Relaxed structures: NiMn

The amount of Bi in NiMn was varied, by putting it in place of one Ni atom in cells of 32, 16 and 8 atoms. In each cell the atoms and the lattice relaxed.

Bi substituting for Ni in NiMn (Pm-3m), 6.25% Bi, spin-polarized, relaxed in PBEsol:
{"group": "Fm-3m", "cell": {"a": 11.605}, "sites": [["Bi", "4b", 0, 0, 0.5], ["Mn", "32f", 0.1241, 0.1241, 0.1241], ["Mn", "32f", 0.1318, 0.1318, 0.3682], ["Ni", "4a", 0, 0, 0], ["Ni", "8c", 0.25, 0.25, 0.25], ["Ni", "24d", 0, 0.25, 0.25], ["Ni", "24e", 0, 0, 0.2467]]}

Bi substituting for Ni in NiMn (Pm-3m), 6.25% Bi, spin-polarized, relaxed in r2SCAN:
{"group": "Fm-3m", "cell": {"a": 11.849}, "sites": [["Bi", "4b", 0, 0, 0.5], ["Mn", "32f", 0.1238, 0.1238, 0.1238], ["Mn", "32f", 0.1321, 0.1321, 0.3679], ["Ni", "4a", 0, 0, 0], ["Ni", "8c", 0.25, 0.25, 0.25], ["Ni", "24d", 0, 0.25, 0.25], ["Ni", "24e", 0, 0, 0.2475]]}

Bi substituting for Ni in NiMn (Pm-3m), 12.5% Bi, spin-polarized, relaxed in PBEsol (doubtful):
16
Lattice="6.0922 0.1142 0.0033 0.1142 6.0918 0.0034 0.0033 0.0034 5.3248" pbc="T T T"
Ni 4.727 1.821 1.349
Ni 4.444 4.459 1.313
Ni 1.805 4.743 1.349
Bi 1.319 1.335 1.417
Mn 3.401 0.148 2.708
Mn 3.01 3.025 2.711
Mn 0.132 3.417 2.708
Mn 5.902 5.918 2.773
Ni 1.338 1.355 4.023
Ni 4.812 1.824 3.997
Ni 4.414 4.43 4.047
Ni 1.809 4.827 3.997
Mn 5.968 5.983 5.22
Mn 3.259 0.174 5.286
Mn 2.988 3.003 5.308
Mn 0.158 3.275 5.286

Bi substituting for Ni in NiMn (Pm-3m), 25% Bi, spin-polarized, relaxed in PBEsol (doubtful):
{"group": "R3", "cell": {"a": 8.428, "c": 5.225}, "sites": [["Bi", "3a", 0, 0, 0.081], ["Mn", "3a", 0, 0, 0.573], ["Mn", "9b", 0.028, 0.5295, 0.4645], ["Ni", "9b", 0.012, 0.4823, 0.984]]}
